Relaxed structures: Ba2Sr3Ga5Sn

One point defect at a time was put into Ba2Sr3Ga5Sn: Ga vacancy (3-fold site); Ba interstitial; H interstitial. The perfect cell has 33 atoms. Its lattice was held, and the atoms relaxed.

Ba2Sr3Ga5Sn (P-6m2), relaxed in PBEsol:
{"group": "P-6m2", "cell": {"a": 5.796, "c": 10.535}, "sites": [["Ba", "2g", 0, 0, 0.202], ["Ga", "2i", "2/3", "1/3", 0.3167], ["Ga", "3k", 0.3099, 0.1549, 0.5], ["Sn", "1c", "1/3", "2/3", 0], ["Sr", "1e", "2/3", "1/3", 0], ["Sr", "2h", "1/3", "2/3", 0.3308]]}

A neutral Ga vacancy (3-fold site) in Ba2Sr3Ga5Sn (P-6m2), 33-atom cell, relaxed in PBEsol:
{"group": "P31m", "cell": {"a": 10.039, "c": 10.535}, "sites": [["Ba", "3c", 0, 0.6571, 0.2011], ["Ba", "3c", 0, 0.6618, 0.7998], ["Ga", "1a", 0, 0, 0.3114], ["Ga", "2b", "1/3", "2/3", 0.3184], ["Ga", "2b", "1/3", "2/3", 0.6814], ["Ga", "3c", 0, 0.8337, 0.5061], ["Ga", "6d", 0.1538, 0.6708, 0.5007], ["Sn", "3c", 0, 0.3308, 0.9938], ["Sr", "1a", 0, 0, 0.0126], ["Sr", "2b", "1/3", "2/3", 0.998], ["Sr", "3c", 0, 0.3255, 0.3307], ["Sr", "3c", 0, 0.3384, 0.666]]}

A neutral Ga vacancy (3-fold site) in Ba2Sr3Ga5Sn (P-6m2), 33-atom cell, relaxed in r2SCAN:
{"group": "P31m", "cell": {"a": 10.145, "c": 10.707}, "sites": [["Ba", "3c", 0, 0.6553, 0.2013], ["Ba", "3c", 0, 0.6637, 0.7989], ["Ga", "1a", 0, 0, 0.3169], ["Ga", "2b", "1/3", "2/3", 0.3217], ["Ga", "2b", "1/3", "2/3", 0.6769], ["Ga", "3c", 0, 0.8336, 0.507], ["Ga", "6d", 0.1532, 0.6707, 0.5003], ["Sn", "3c", 0, 0.3296, 0.9926], ["Sr", "1a", 0, 0, 0.0197], ["Sr", "2b", "1/3", "2/3", 0.9964], ["Sr", "3c", 0, 0.3239, 0.3311], ["Sr", "3c", 0, 0.3395, 0.6649]]}

A neutral Ba interstitial in Ba2Sr3Ga5Sn (P-6m2), 33-atom cell, relaxed in PBEsol:
34
Lattice="8.6942 -5.0196 0 0 -10.0392 0 0 0 -10.5347" pbc="T T T"
Ba 8.605 -14.895 -8.382
Ba 5.899 -9.852 -8.354
Ba 2.928 -5.159 -7.846
Ga 2.9 -11.625 -7.334
Ga 8.617 -11.638 -7.231
Ga 5.894 -6.617 -7.233
Sr 5.752 -13.251 -7.089
Sr 0.066 -3.219 -7.088
Sr 2.896 -8.351 -7.017
Ga 8.668 -13.42 -5.267
Ga 1.39 -10.749 -5.267
Ga 4.415 -10.746 -5.267
Ga 7.112 -10.729 -5.267
Ga 5.836 -8.392 -5.267
Ga 1.385 -5.792 -5.267
Ga 4.44 -5.793 -5.267
Ga 7.395 -5.711 -5.267
Ga 2.909 -3.233 -5.267
Sr 2.896 -8.351 -3.518
Sr 5.752 -13.251 -3.445
Sr 0.066 -3.219 -3.447
Ga 8.617 -11.638 -3.304
Ga 5.894 -6.617 -3.302
Ga 2.9 -11.625 -3.201
Ba 2.928 -5.159 -2.689
Ba 8.605 -14.895 -2.153
Ba 5.899 -9.852 -2.18
Sn 5.895 -13.019 0
Sr 8.653 -11.348 0
Ba 2.952 -10.752 0
Sn 8.495 -7.978 0
Sn 2.856 -7.587 0
Sr 5.756 -6.316 0
Sr 2.816 -3.742 0

A neutral H interstitial in Ba2Sr3Ga5Sn (P-6m2), 33-atom cell, relaxed in PBEsol:
34
Lattice="8.6942 -5.0196 0 0 -10.0392 0 0 0 -10.5347" pbc="T T T"
Sn 5.818 -13.378 -10.522
Sn 8.684 -8.415 -10.522
Ba 5.801 -10.06 -8.418
Ba 0.043 -9.982 -8.426
H 1.12 -7.357 -8.437
Ba 2.855 -5.113 -8.427
Ga 8.68 -11.721 -7.158
Ga 5.796 -6.7 -7.217
Ga 2.889 -1.696 -7.217
Sr 2.922 -8.397 -7.088
Sr 5.774 -3.377 -7.052
Sr 0 -3.338 -7.052
Ga 4.433 -10.844 -5.288
Ga 0.009 -8.513 -5.285
Ga 5.796 -8.482 -5.288
Ga 1.566 -5.816 -5.285
Ga 4.254 -5.811 -5.28
Ga 7.356 -5.81 -5.289
Ga 2.898 -3.493 -5.288
Ga 1.349 -0.805 -5.281
Ga 7.079 -10.797 -5.198
Sr 5.811 -13.39 -3.483
Sr 2.907 -8.389 -3.537
Sr 8.69 -8.403 -3.483
Ga 8.689 -11.727 -3.369
Ga 5.813 -6.694 -3.347
Ga 2.893 -1.714 -3.346
Ba 2.924 -5.058 -2.166
Ba 0.031 -0.029 -2.166
Ba 5.747 -10.028 -2.074
Sn 2.963 -8.421 -0.086
Sr 0.03 -6.728 -0.032
Sr 5.825 -6.684 -0.005
Sr 2.889 -1.728 -0.005

A neutral H interstitial in Ba2Sr3Ga5Sn (P-6m2), 33-atom cell, relaxed in r2SCAN:
34
Lattice="8.7863 -5.0727 0 0 -10.1455 0 0 0 -10.7069" pbc="T T T"
Sn 5.898 -13.515 -10.678
Sn 8.78 -8.522 -10.678
Ba 5.837 -10.151 -8.568
Ba 0.034 -10.11 -8.563
Ba 2.899 -5.146 -8.563
H 1.008 -7.363 -8.516
Ga 5.851 -6.773 -7.304
Ga 2.918 -1.707 -7.304
Sr 2.934 -8.475 -7.222
Ga 0.025 -6.796 -7.138
Sr 0.001 -3.376 -7.144
Sr 5.838 -3.413 -7.144
Ga 4.472 -10.95 -5.381
Ga 0.01 -8.666 -5.36
Ga 5.846 -8.57 -5.381
Ga 4.312 -5.866 -5.366
Ga 7.438 -5.891 -5.378
Ga 1.637 -5.847 -5.36
Ga 2.948 -3.522 -5.378
Ga 1.363 -0.828 -5.366
Ga 7.116 -10.89 -5.305
Sr 2.939 -8.478 -3.625
Sr 5.885 -13.532 -3.543
Ga 8.775 -11.848 -3.518
Sr 0.003 -3.43 -3.543
Ga 5.884 -6.768 -3.439
Ga 2.93 -1.739 -3.439
Ba 2.977 -5.106 -2.208
Ba 0.037 -0.052 -2.207
Ba 5.799 -10.129 -2.111
Sn 2.995 -8.511 -0.109
Sr 0.045 -6.807 -0.077
Sr 5.887 -6.758 -0.007
Sr 2.923 -1.746 -0.007
